Crystal record: ZrRuCoMg (F-43m)

ZrRuCoMg was derived from HfRuCoAl (F-43m) by replacing Hf by Zr, then replacing Al by Mg.

Our DFT code relaxed the cell in PBEsol, with our DFT code's soft PAW datasets, plane waves to 420 eV, Gaussian smearing of 0.1 eV. A copy was also relaxed with the hybrid HSE06 (our DFT code), the machine-learned potential MACE-MPA-0 and r2SCAN (our DFT code).

Computing times, on virtual CPUs of a shared AMD EPYC server
Method | k-points | One run
PBEsol (our DFT code) | 10×10×10 | 44 s on 1 CPU
r2SCAN (our DFT code) | 10×10×10 | 20 s on 1 CPU
HISS (our DFT code) | 8×8×8 | 82 s on 2 CPUs
HSE06 (our DFT code) | 8×8×8 | 80 s on 2 CPUs
RPA@r2SCAN (VASP) | n/a | not given
MACE-MPA-0 | n/a | under 1 s on 1 CPU
PBEsol+DMFT (w2dynamics) | 16×16×16 | not given
One run is the wall time to compute the 4-atom cell from scratch, at fixed geometry with those k-points, plus any analysis of its bands, orbitals and charges, which differs between methods. The RPA's time for a cell covers about twenty starts of its program, on the primitive cell and several k-meshes, which count as one run. DMFT's k-points and times are for primitive cells, which can have fewer atoms, and one run covers its bands and all the iterations of its loop.

The properties listed below are for a state with no moment on Co. The Fermi velocity is from interpolated bands, which at times puts it 10 to 20% too low. HSE06 tends to make a metal's bands too wide and its moments too large, so a GGA is often nearer to measurement. The density of states is a broadened average over interpolated bands, and can be 20% or more from the value at the Fermi level itself. A review of the runs doubts the volume per atom, density of states, mean Fermi velocity, formation energy and highest phonon at Γ from HISS (our DFT code) and HSE06 (our DFT code), as a missing or small moment may come from starting with too little spin, or none.

The crystal is cubic (F-43m). Its primitive cell in JSON:
{"lattice_angstrom": [[0.0, 3.1059, 3.1059], [3.106, 0.0, 3.1059], [3.106, 3.1059, 0.0]], "species": ["Mg", "Co", "Ru", "Zr"], "fractional": [[0.5, 0.5, 0.5], [0.75, 0.75, 0.75], [0.25, 0.25, 0.25], [0.0, 0.0, 0.0]]}

Property | PBEsol | HSE06 | MACE-MPA-0 | r2SCAN
Formation energy (eV/atom) | −0.209 | −0.202 | −0.240 | −0.194
Volume per atom (Å³) | 14.98 | 15.20 | 15.74 | 15.27
Bulk modulus (GPa) | 154 | n/a | 132 | 150
Density of states at E_F (states/eV per atom) | 0.80 | 0.57 | n/a | 0.74
Shear modulus (GPa) | 70 | n/a | 60 | 69
Debye temperature from elasticity (K) | 409 | n/a | 381 | 407
Highest phonon at Γ (cm⁻¹) | 318 | 314 | 304 | 315
Mean Fermi velocity (10⁵ m/s) | 3.6 | 5.5 | n/a | 4.1

It has no band gap in PBEsol, and the states at the Fermi level are mainly Co d and Ru d. It has none in HISS or HSE06 either. Dynamical mean-field theory (PBEsol+DMFT in w2dynamics; U = 7.3 eV and J = 0.88 eV on Co d; U = 4.7 eV and J = 0.62 eV on Ru d) describes the paramagnet at 600 K. Such results depend on U and J. The paramagnet is a Fermi liquid. It has a mass enhancement of 1.2 and no large unscreened d moment.

At 0 K, PBEsol finds no imaginary vibration at the zone centre. The RPA's numerical error is about 5 meV per atom in a crystal with a clear gap and 15 in one without, or at times three times that, so it doesn't resolve smaller differences. Its formation energies count from magnetic elements whose own energies can be 0.1 to 0.2 eV per atom off. In RPA@r2SCAN (VASP), at the PBEsol geometry and so with some strain energy, this crystal's formation energy from the elements is −0.191 eV/atom.